Computed properties of Hf4Nb3C6 (R-3m)

Hf4Nb3C6 was modelled from Al4Zr3C6 (R3m) by replacing Zr by Nb, then replacing Al by Hf.

Method
VASP relaxed the cell in r2SCAN, with PBE PAW potentials (C, Nb_sv, Hf_pv), a 520 eV cutoff, Gaussian smearing of 0.1 eV. A copy was also relaxed with PBEsol (VASP) and the machine-learned potential PET-OMAD-S.

Computing times, on virtual CPUs of a shared Intel Xeon server
Method | k-points | One run
r2SCAN (VASP) | 10×10×10 | 5 min on 8 CPUs
PBEsol (VASP) | 10×10×10 | 6.3 min on 4 CPUs
PET-OMAD-S | n/a | under 1 s on 1 CPU
One run is the wall time to compute the 13-atom cell from scratch, at fixed geometry with those k-points, plus any analysis of its bands, orbitals and charges, which differs between methods.

An atom moved by 0.9 Å as the cell relaxed, so its bonds may not be those that it was built with. A machine-learned potential finds that this structure, once disturbed, distorts and gains at least 243 meV per atom. The formation energy's elemental references include diamond-cubic C. The density of states is a broadened average over interpolated bands, and can be 20% or more from the value at the Fermi level itself.

Structure
The crystal is trigonal (R-3m). Its primitive cell in extended XYZ format, in Å:
13
Lattice="3.2888 0 0 -1.6444 -2.8482 0 0 1.8988 -19.0435" pbc="T T T"
C 0 0 -17.133
C 0 -1.899 -3.971
C 1.644 0.949 -12.039
C 1.644 -0.949 -0.692
C 1.644 -0.949 -8.76
C 1.644 -0.949 -14.641
Hf 0 -1.899 -1.845
Hf 0 -1.899 -7.872
Hf 1.644 -0.949 -4.859
Hf 1.644 -0.949 -10.885
Nb 1.644 -0.949 -18.418
Nb 0 0 -13.356
Nb 1.644 0.949 -15.887

Stability
At 0 K, PET-OMAD-S finds it unstable, with imaginary vibration at the zone centre (down to 31i cm⁻¹).

Properties
Formation energy (eV/atom): r2SCAN gives −0.580, PBEsol gives −0.472, PET-OMAD-S gives −0.464
Volume per atom (Å³): r2SCAN gives 13.72, PBEsol gives 13.42, PET-OMAD-S gives 13.62
Density of states within 0.4 eV of E_F (states/eV per atom): r2SCAN gives 0.38, PBEsol gives 0.39

It has no band gap in r2SCAN, and the states at the Fermi level are mainly Hf d and Nb d.